Computed properties of PtCu2Al2 (Cm)

This crystal was built from AgCu2Al2 (Cm; itself made from Cu by substitution) by replacing Ag by Pt.

How was it computed?
The geometry is from r2SCAN (our DFT code, 500 eV cutoff) under symmetry constraints. Values from the hybrid HSE06 (our DFT code) follow a separate relaxation.

Computing times, on virtual CPUs of a shared AMD EPYC server
Method | k-points | One run
r2SCAN (our DFT code) | 12×12×8 | 2.5 min on 1 CPU
mBEEF (VASP) | 12×12×8 | not given
r2SCAN+rVV10+SOC (our DFT code) | 12×12×8 | 2.7 min on 2 CPUs
HSE06 (our DFT code) | 10×10×7 | 63 s on 6 CPUs
One run is the wall time to compute the 5-atom cell from scratch, at fixed geometry with those k-points, plus any analysis of its bands, orbitals and charges, which differs between methods.

The plasma energy is the unscreened one, from the bands' slopes on the Fermi surface, which was sampled on a fine grid of its own, and not on the k-mesh. It is not the plasmon's energy, which is shifted by transitions between bands. Among metals that have been measured, Drude fits to optical data mostly come within 10% of such values for simple and noble metals. They are up to about 40% lower for transition metals and their compounds, and lower still for strongly correlated ones. The mean over directions is a root mean square. Spin-orbit coupling can matter with Pt: in tests on metals with 5d elements, it lowered the plasma energy by 5% typically and 17% at most. The resistivity is only the part that phonons cause in a perfect, ordered crystal, by the Boltzmann equation with harmonic phonons and no thermal expansion. In tests, half of 74 compounds measured 1.1 to 2 times r2SCAN's value, or 1.2 to 2.1 times PBEsol's, in part from their defects. A quarter measured more, carbides often several times as much, and a few about a third less than was computed. Spin-orbit coupling is left out, and can matter with Pt: in tests with Ta, W, Re, Ir and Pt, leaving it out put the resistivity 4 to 36% low. The mean over directions is the inverse of the mean conductivity, and is near a polycrystal's value. HSE06 tends to make a metal's bands too wide and its moments too large, so a GGA is often nearer to measurement.

Where are the atoms?
data_PtCu2Al2
_symmetry_space_group_name_H-M 'Cm'
_symmetry_Int_Tables_number 8
_cell_length_a 8.463
_cell_length_b 3.639
_cell_length_c 6.005
_cell_angle_alpha 90
_cell_angle_beta 134
_cell_angle_gamma 90
loop_
_atom_site_label
_atom_site_fract_x
_atom_site_fract_y
_atom_site_fract_z
Al1 0.5762 0 0.782
Al2 0.4179 0 0.2087
Cu1 0.0166 0 0.0123
Cu2 0.789 0 0.3747
Pt1 0.2003 0 0.6223

What is known of its stability?
At 0 K, r2SCAN finds no imaginary vibration in a supercell of 160 atoms.

What does the calculation predict?
Property | Method and value
Formation energy (eV/atom) | r2SCAN gives −0.539, HSE06 gives −0.589
Volume per atom (Å³) | r2SCAN gives 13.30, HSE06 gives 13.49
Resistivity from phonons at 300 K (mean over directions), in μΩ cm | r2SCAN gives 10.8
Drude plasma energy (mean over directions), in eV | r2SCAN gives 6.06

It has no band gap in r2SCAN. It has none in HSE06 either. The machine-learned potential MACE-MPA-0 has no result, as it relaxes the parent to another structure.